Relaxed structures: CaZnO2

In CaZnO2, one Ca atom in 12 (site 1 of 3) was replaced by Cu, Y or Ag. All runs used one cell of 48 atoms, in which the atoms and the lattice relaxed.

Cu substituting for Ca (site 1 of 3) in CaZnO2 (P3m1), 1 in 12, spin-polarized, relaxed in PBEsol:
{"group": "P3m1", "cell": {"a": 6.922, "c": 16.351}, "sites": [["Ca", "1b", "1/3", "2/3", 0.9844], ["Ca", "1c", "2/3", "1/3", 0.5084], ["Ca", "3d", 0.1656, 0.3312, 0.5009], ["Ca", "3d", 0.1687, 0.3374, 0.1756], ["Ca", "3d", 0.3386, 0.1693, 0.9866], ["Cu", "1c", "2/3", "1/3", 0.154], ["O", "1b", "1/3", "2/3", 0.1218], ["O", "1b", "1/3", "2/3", 0.4595], ["O", "1b", "1/3", "2/3", 0.7941], ["O", "1c", "2/3", "1/3", 0.2978], ["O", "1c", "2/3", "1/3", 0.6467], ["O", "1c", "2/3", "1/3", 0.9367], ["O", "3d", 0.1651, 0.3301, 0.942], ["O", "3d", 0.1666, 0.3332, 0.6411], ["O", "3d", 0.1672, 0.3344, 0.3112], ["O", "3d", 0.3306, 0.1653, 0.7934], ["O", "3d", 0.34, 0.17, 0.4567], ["O", "3d", 0.354, 0.177, 0.1267], ["Zn", "1b", "1/3", "2/3", 0.3415], ["Zn", "1b", "1/3", "2/3", 0.6738], ["Zn", "1c", "2/3", "1/3", 0.8182], ["Zn", "3d", 0.166, 0.3319, 0.8226], ["Zn", "3d", 0.3297, 0.1649, 0.6739], ["Zn", "3d", 0.3459, 0.173, 0.338]]}

Y substituting for Ca (site 1 of 3) in CaZnO2 (P3m1), 1 in 12, spin-polarized, relaxed in PBEsol:
{"group": "P3m1", "cell": {"a": 7.185, "c": 15.464}, "sites": [["Ca", "1b", "1/3", "2/3", 0.9755], ["Ca", "1c", "2/3", "1/3", 0.5048], ["Ca", "3d", 0.1667, 0.3334, 0.5018], ["Ca", "3d", 0.1671, 0.3342, 0.1662], ["Ca", "3d", 0.3334, 0.1667, 0.97], ["O", "1b", "1/3", "2/3", 0.1244], ["O", "1b", "1/3", "2/3", 0.4641], ["O", "1b", "1/3", "2/3", 0.7993], ["O", "1c", "2/3", "1/3", 0.307], ["O", "1c", "2/3", "1/3", 0.6533], ["O", "1c", "2/3", "1/3", 0.9428], ["O", "3d", 0.1661, 0.3322, 0.3115], ["O", "3d", 0.1664, 0.3329, 0.6505], ["O", "3d", 0.1674, 0.3348, 0.9434], ["O", "3d", 0.3325, 0.1662, 0.8007], ["O", "3d", 0.3353, 0.1676, 0.4641], ["O", "3d", 0.344, 0.172, 0.1224], ["Y", "1c", "2/3", "1/3", 0.1661], ["Zn", "1b", "1/3", "2/3", 0.3388], ["Zn", "1b", "1/3", "2/3", 0.6729], ["Zn", "1c", "2/3", "1/3", 0.814], ["Zn", "3d", 0.1677, 0.3354, 0.8156], ["Zn", "3d", 0.3269, 0.1635, 0.3394], ["Zn", "3d", 0.3313, 0.1656, 0.6742]]}

Ag substituting for Ca (site 1 of 3) in CaZnO2 (P3m1), 1 in 12, spin-polarized, relaxed in PBEsol:
{"group": "P3m1", "cell": {"a": 6.94, "c": 16.473}, "sites": [["Ag", "1c", "2/3", "1/3", 0.1599], ["Ca", "1b", "1/3", "2/3", 0.9859], ["Ca", "1c", "2/3", "1/3", 0.5073], ["Ca", "3d", 0.1661, 0.3322, 0.5032], ["Ca", "3d", 0.1686, 0.3373, 0.1761], ["Ca", "3d", 0.3352, 0.1676, 0.9829], ["O", "1b", "1/3", "2/3", 0.1231], ["O", "1b", "1/3", "2/3", 0.4602], ["O", "1b", "1/3", "2/3", 0.7919], ["O", "1c", "2/3", "1/3", 0.3073], ["O", "1c", "2/3", "1/3", 0.645], ["O", "1c", "2/3", "1/3", 0.9362], ["O", "3d", 0.1665, 0.333, 0.6418], ["O", "3d", 0.1668, 0.3337, 0.3122], ["O", "3d", 0.1673, 0.3345, 0.939], ["O", "3d", 0.3259, 0.1629, 0.1205], ["O", "3d", 0.3317, 0.1659, 0.7926], ["O", "3d", 0.3367, 0.1684, 0.4589], ["Zn", "1b", "1/3", "2/3", 0.3431], ["Zn", "1b", "1/3", "2/3", 0.6733], ["Zn", "1c", "2/3", "1/3", 0.8185], ["Zn", "3d", 0.1671, 0.3342, 0.8209], ["Zn", "3d", 0.3312, 0.1656, 0.6741], ["Zn", "3d", 0.3403, 0.1701, 0.3412]]}
